Relaxed structures: LaAsTe

One point defect at a time was put into LaAsTe: As vacancy; As-on-Te antisite; La interstitial. The perfect cell has 24 atoms. Its lattice was held, and the atoms relaxed.

LaAsTe (Pnma), relaxed in PBEsol (VASP):
{"group": "Pnma", "cell": {"a": 7.759, "b": 4.145, "c": 10.249}, "sites": [["As", "4c", 0.0915, 0.25, 0.0389], ["La", "4c", 0.2229, 0.25, 0.3442], ["Te", "4c", 0.0949, 0.25, 0.6501]]}

A neutral As vacancy in LaAsTe (Pnma), 24-atom cell, relaxed in PBEsol (VASP):
23
Lattice="0 -8.2892 0 7.7594 -4.1446 0 0 4.1446 10.2486" pbc="T T T"
As 7.151 -9.325 0.355
Te 4.599 -7.251 1.548
Te 4.599 -3.11 1.548
La 2.107 -1.036 1.49
La 2.157 -5.181 1.558
La 6.032 -9.325 3.511
La 5.967 -5.181 3.562
Te 0.722 -3.076 3.561
Te 0.722 1.004 3.561
As 3.162 -5.181 4.748
As 3.16 -1.036 4.72
As 4.587 -7.259 5.541
As 4.587 -3.103 5.541
Te 6.998 -5.181 6.652
La 1.725 -3.094 6.742
Te 6.997 -1.036 6.699
La 1.725 1.021 6.742
La 5.651 -7.211 8.697
Te 3.173 -5.181 8.672
La 5.651 -3.15 8.697
Te 3.225 -1.036 8.659
As 0.681 -3.051 9.891
As 0.681 0.978 9.891

A neutral As-on-Te antisite in LaAsTe (Pnma), 24-atom cell, relaxed in PBEsol (VASP):
24
Lattice="0 -8.2892 0 7.7594 -4.1446 0 0 4.1446 10.2486" pbc="T T T"
As 7.051 -9.279 0.417
As 7.051 -5.227 0.417
Te 4.657 -3.108 1.534
As 4.664 -7.253 1.608
La 2.251 -5.247 1.58
La 2.251 -0.97 1.58
La 6.012 -9.264 3.478
La 6.012 -5.242 3.478
Te 0.806 -3.108 3.537
Te 0.725 1.036 3.563
As 3.163 -5.175 4.731
As 3.163 -1.042 4.731
As 4.571 -7.253 5.521
As 4.584 -3.108 5.528
Te 6.97 -5.163 6.67
La 1.694 -3.108 6.702
Te 6.97 -1.054 6.67
La 1.694 1.036 6.698
La 5.607 -7.253 8.663
Te 3.114 -5.186 8.681
Te 3.114 -1.031 8.681
La 5.563 -3.108 8.77
As 0.688 -3.108 9.873
As 0.737 1.036 9.873

A neutral La interstitial in LaAsTe (Pnma), 24-atom cell, relaxed in PBEsol (VASP):
25
Lattice="0 -8.2892 0 7.7594 -4.1446 0 0 4.1446 10.2486" pbc="T T T"
As 7.259 -9.238 0.424
As 7.259 -5.268 0.424
Te 4.847 -7.253 1.226
La 2.188 -5.224 1.737
Te 4.467 -3.108 1.719
La 2.188 -0.993 1.737
La 5.989 -9.301 3.444
La 5.989 -5.205 3.444
Te 0.612 -3.108 3.593
Te 0.453 1.036 3.557
As 3.597 -7.253 3.884
As 3.197 -4.976 4.858
As 3.197 -1.241 4.858
As 4.655 -3.108 5.527
La 4.619 -7.253 6.41
La 1.495 1.036 6.577
Te 7.037 -9.207 6.677
Te 7.037 -5.299 6.677
La 1.8 -3.108 6.795
La 5.714 -3.108 8.529
Te 3.252 -5.284 8.705
Te 3.252 -0.933 8.705
La 5.861 -7.253 9.226
As 0.822 1.036 9.835
As 0.918 -3.108 9.939
